Relaxed structures: HfZrS2Se2

A uniaxial stress strained HfZrS2Se2 along [010]. Positive strain is tensile. Indices refer to the conventional cell of the ordered crystal (Pm). On the hexagonal axes of the simpler crystal in which Zr and Hf aren't told apart, [010] is of the type <11-20>. The atoms and the rest of the lattice relaxed, so that the only stress is the imposed one.

HfZrS2Se2 (Pm), relaxed in PBE+D3(BJ) (VASP):
{"group": "Pm", "cell": {"a": 5.903, "b": 3.677, "c": 6.354, "beta": 90.05}, "sites": [["Hf", "1b", 0.9879, 0.5, 0.5003], ["S", "1a", 0.75, 0, 0.337], ["S", "1b", 0.7479, 0.5, 0.8294], ["Se", "1a", 0.2643, 0, 0.6653], ["Se", "1b", 0.2644, 0.5, 0.1679], ["Zr", "1a", 0.9854, 0, 0]]}

HfZrS2Se2 (Pm), relaxed in LDA (SIESTA):
{"group": "Pm", "cell": {"a": 5.755, "b": 3.634, "c": 6.278, "beta": 90.04}, "sites": [["Hf", "1b", 0.9882, 0.5, 0.5003], ["S", "1a", 0.7458, 0, 0.3381], ["S", "1b", 0.7429, 0.5, 0.8285], ["Se", "1a", 0.2693, 0, 0.6647], ["Se", "1b", 0.2695, 0.5, 0.1682], ["Zr", "1a", 0.9842, 0, 0.0003]]}

HfZrS2Se2 (Pm), +0.8% uniaxial strain along [010], relaxed in PBE+D3(BJ) (VASP):
{"group": "Pm", "cell": {"a": 5.895, "b": 3.707, "c": 6.344, "beta": 90.22}, "sites": [["Hf", "1b", 0.9878, 0.5, 0.5001], ["S", "1a", 0.7507, 0, 0.3372], ["S", "1b", 0.7484, 0.5, 0.8296], ["Se", "1a", 0.2638, 0, 0.6654], ["Se", "1b", 0.2639, 0.5, 0.168], ["Zr", "1a", 0.9853, 0, 0.9998]]}

HfZrS2Se2 (Pm), +1.6% uniaxial strain along [010], relaxed in PBE+D3(BJ) (VASP):
{"group": "Pm", "cell": {"a": 5.887, "b": 3.736, "c": 6.333, "beta": 90.39}, "sites": [["Hf", "1b", 0.9877, 0.5, 0.4999], ["S", "1a", 0.7513, 0, 0.3373], ["S", "1b", 0.749, 0.5, 0.8298], ["Se", "1a", 0.2633, 0, 0.6654], ["Se", "1b", 0.2634, 0.5, 0.168], ["Zr", "1a", 0.9852, 0, 0.9995]]}

HfZrS2Se2 (Pm), +2.4% uniaxial strain along [010], relaxed in PBE+D3(BJ) (VASP):
{"group": "Pm", "cell": {"a": 5.879, "b": 3.766, "c": 6.323, "beta": 90.56}, "sites": [["Hf", "1b", 0.9876, 0.5, 0.4996], ["S", "1a", 0.7519, 0, 0.3375], ["S", "1b", 0.7496, 0.5, 0.8299], ["Se", "1a", 0.2629, 0, 0.6656], ["Se", "1b", 0.2629, 0.5, 0.1681], ["Zr", "1a", 0.9851, 0, 0.9992]]}

HfZrS2Se2 (Pm), +2.4% uniaxial strain along [010], relaxed in r2SCAN+rVV10 (VASP):
{"group": "Pm", "cell": {"a": 6.008, "b": 3.802, "c": 6.391, "beta": 90.53}, "sites": [["Hf", "1b", 0.9883, 0.5, 0.4999], ["S", "1a", 0.7609, 0, 0.3378], ["S", "1b", 0.7583, 0.5, 0.8291], ["Se", "1a", 0.2531, 0, 0.665], ["Se", "1b", 0.2533, 0.5, 0.1688], ["Zr", "1a", 0.986, 0, 0.9994]]}

HfZrS2Se2 (Pm), +2.4% uniaxial strain along [010], relaxed in LDA (SIESTA):
{"group": "Pm", "cell": {"a": 5.728, "b": 3.722, "c": 6.246, "beta": 90.5}, "sites": [["Hf", "1b", 0.9877, 0.5, 0.4997], ["S", "1a", 0.7476, 0, 0.3388], ["S", "1b", 0.7446, 0.5, 0.8295], ["Se", "1a", 0.2679, 0, 0.6645], ["Se", "1b", 0.268, 0.5, 0.1681], ["Zr", "1a", 0.9841, 0, 0.9995]]}

HfZrS2Se2 (Pm), +2.4% uniaxial strain along [010], other dimensions held, relaxed in PBE+D3(BJ) (VASP):
{"group": "Pm", "cell": {"a": 5.903, "b": 3.766, "c": 6.354, "beta": 90.05}, "sites": [["Hf", "1b", 0.9877, 0.5, 0.4998], ["S", "1a", 0.7535, 0, 0.339], ["S", "1b", 0.7511, 0.5, 0.8314], ["Se", "1a", 0.2614, 0, 0.6639], ["Se", "1b", 0.2613, 0.5, 0.1664], ["Zr", "1a", 0.985, 0, 0.9994]]}
